Relaxed structures: InPS2Se2

In InPS2Se2, every In atom was replaced by Al, Sc or Sb. Each began in the structure of InPS2Se2, and the atoms and the lattice relaxed within its symmetry.

InPS2Se2 (P1), relaxed in rev-vdW-DF2 (CP2K):
6
Lattice="5.8018 -0.0052 -0.0118 -0.0102 5.7896 -0.025 -2.8087 -2.7784 4.715" pbc="T T T"
In 5.79 -0.003 -0.012
Se 1.851 4.314 1.119
S 4.1 1.43 1.244
P 3.028 0.044 2.342
S -1.416 -1.053 3.472
Se 1.466 1.164 3.524

ScPS2Se2 (P1), relaxed in r2SCAN (our DFT code):
6
Lattice="7.6605 -0.0442 -0.0248 0.0404 6.3698 0.3343 -3.8378 -2.744 2.9663" pbc="T T T"
S 4.867 1.342 0.591
Se 2.651 5.106 0.857
P 3.722 0.193 1.807
Sc 4.484 3.373 1.973
S -2.798 -0.925 3.04
Se 2.638 1.661 3.098

ScPS2Se2 (P1), relaxed in HSE06 (our DFT code):
6
Lattice="7.6315 -0.0426 -0.0239 0.0417 6.3828 0.3573 -3.8234 -2.7415 2.9997" pbc="T T T"
S 4.849 1.365 0.635
Se 2.64 5.132 0.918
P 3.708 0.2 1.833
Sc 4.463 3.385 2.014
S -2.775 -0.931 3.041
Se 2.626 1.657 3.119
